Co2AsSb (Cm)

The starting structure is that of NiAs (Cmc2_1), with half of the As replaced by Sb and Ni replaced by Co in one ordered arrangement.

How was it computed?
We optimised the atoms and lattice with plane-wave PBEsol, keeping the symmetry. For comparison we relaxed it with the machine-learned potential SevenNet-0.

Computing times, on virtual CPUs of a shared Intel Xeon (Granite Rapids) server
Method | k-points | One run
PBEsol | 6×6×6 | 2.3 min on 4 CPUs
r2SCAN | 6×6×6 | 8.4 min on 1 CPU
SevenNet-0 | n/a | under 1 s on 1 CPU
One run is the wall time to compute the 12-atom cell from scratch, at fixed geometry with those k-points, plus any analysis of its bands, orbitals and charges, which differs between methods.

The density of states is a broadened average over interpolated bands, and can be 20% or more from the value at the Fermi level itself. The properties listed below are for a state with no moment on Co.

What does the calculation predict?
Method | Formation energy (eV/atom) | Volume per atom (Å³) | Bulk modulus (GPa) | Density of states within 0.4 eV of E_F (states/eV per atom)
PBEsol | −0.254 | 14.68 | n/a | 0.64
SevenNet-0 | −0.244 | 15.48 | 135 | n/a

It has no band gap in PBEsol, and the states at the Fermi level are mainly Co d.

What is known of its stability?
At 0 K, SevenNet-0 finds no imaginary vibration in a supercell of 24 atoms.

Where are the atoms?
The crystal is monoclinic, Cm (No. 8), with a = 6.302 Å, b = 10.960 Å, c = 5.102 Å, β = 90.8°. Its sites are Co 2a (0.936, 0, 0.004), 2a (0.989, 0, 0.501), 4b (0.039, 0.3587, 0.991), 4b (0.003, 0.3224, 0.488); As 2a (0.660, 0, 0.692), 4b (0.334, 0.3321, 0.261); Sb 2a (0.321, 0, 0.257), 4b (0.170, 0.1645, 0.783).